Monoclinic AgGaTeSe from first principles

AgGaTeSe was modelled from AgGaSSe (Pm; itself made from SnS by substitution) by replacing S by Te.

VASP relaxed the cell in PBEsol, with PBE PAW potentials (Ga_d, Se, Ag, Te), a 520 eV cutoff, Gaussian smearing of 0.1 eV.

Computing times, on virtual CPUs of a shared server
Method | k-points | One run
PBEsol (VASP) | 10×10×4 | not given
r2SCAN (GPAW) | 10×10×4 | 9.2 min on 8 CPUs
One run is the wall time to compute the 8-atom cell from scratch, at fixed geometry with those k-points, plus any analysis of its bands, orbitals and charges, which differs between methods.

A machine-learned potential finds that this structure, once disturbed, distorts and gains at least 7 meV per atom. The density of states is a broadened average over interpolated bands, and can be 20% or more from the value at the Fermi level itself.

The crystal is monoclinic (Pm). Its primitive cell in JSON:
{"lattice_angstrom": [[-0.0236, 4.0782, 0.0], [0.0, 0.0, -3.9859], [-10.9211, 0.0233, 0.0]], "species": ["Te", "Te", "Ga", "Ga", "Se", "Se", "Ag", "Ag"], "fractional": [[0.7753, 0.0, 0.6147], [0.2485, 0.5, 0.8777], [0.6513, 0.0, 0.3636], [0.7413, 0.0, 0.8882], [0.2621, 0.5, 0.3714], [0.7837, 0.0, 0.1353], [0.2716, 0.5, 0.6177], [0.2662, 0.5, 0.1313]]}

Method | Formation energy (eV/atom) | Volume per atom (Å³) | Density of states at E_F (states/eV per atom)
PBEsol | −0.179 | 22.19 | 0.38

It has no band gap in PBEsol, and the states at the Fermi level are mainly Te p, Se p and Ag d. Local-orbital PBE in the program CP2K has no result, as its relaxation didn't settle in 14 steps. The machine-learned potential SevenNet-0 has no result, as its cell changes shape by over a third as it relaxes.